Monoclinic Hf4ZrS4Se6 from first principles

The starting structure is that of HfSe2 (P-3m1), with 1/5 of the Hf replaced by Zr and 2/5 of the Se replaced by S in one ordered arrangement.

Method
Structure relaxed by r2SCAN+D3(BJ) in our DFT code. Also run on that structure: the hybrid HSE06+D3(BJ) (our DFT code). Relaxed separately: rVV10 (our DFT code).

Computing times, on virtual CPUs of a shared AMD EPYC server
Method | k-points | One run
r2SCAN+D3(BJ) (our DFT code) | 7×3×7 | 1.9 min on 4 CPUs
r2SCAN+D3(BJ) (GPAW) | 7×3×7 | not given
rVV10 (our DFT code) | 7×3×7 | 2.3 min on 2 CPUs
r2SCAN+rVV10+SOC (our DFT code) | 7×3×7 | 2.4 min on 8 CPUs
mTASK (VASP) | 7×3×7 | not given
HISS (our DFT code) | 4×2×4 | 2.1 min on 4 CPUs
HSE06+D3(BJ) (our DFT code) | 4×2×4 | 1.7 min on 4 CPUs
One run is the wall time to compute the 15-atom cell from scratch, at fixed geometry with those k-points, plus any analysis of its bands, orbitals and charges, which differs between methods. Semilocal runs correct the energies, forces and stresses of HISS (our DFT code) and HSE06+D3(BJ) (our DFT code) for a coarse k-mesh, and a single run's time leaves them out.

The formation energy's elemental references include the S8 molecule. The HSE06+D3(BJ) k-mesh is coarse, which can put its gap about 0.05 eV off.

Structure
The crystal is monoclinic (Cm). Its primitive cell in extended XYZ format, in Å:
15
Lattice="0 3.71 0 -2.0343 0 8.695 11.3193 -1.855 -0.2023" pbc="T T T"
S 1.655 1.855 4.557
S 4.973 1.855 5.687
S 6.987 1.855 1.015
S 1.648 1.855 0.583
Se 10.421 1.855 2.297
Se -1.113 0 6.19
Se 7.702 0 4.089
Se 7.503 0 7.788
Se 2.461 0 7.649
Se 4.189 0 2.606
Zr 0.663 1.855 6.924
Hf 0.02 0 0.014
Hf 8.622 0 1.577
Hf 5.954 1.855 3.348
Hf 3.311 0 5.124

Stability
At 0 K, rVV10 finds no imaginary vibration at the zone centre.

Properties
Property | Method and value
Band gap (eV) | r2SCAN+D3(BJ) gives 0.88, HSE06+D3(BJ) gives 1.27, rVV10 gives 0.55
Formation energy (eV/atom) | r2SCAN+D3(BJ) gives −1.688, rVV10 gives −1.448
Volume per atom (Å³) | r2SCAN+D3(BJ) gives 24.24, rVV10 gives 24.70
Bulk modulus (GPa) | rVV10 gives 37

In r2SCAN+D3(BJ) the gap is indirect; the valence edge is mainly Se p; the conduction edge is mainly Hf d and Zr d. The hybrid HISS in our DFT code disagrees on the band gap, giving 1.62 eV.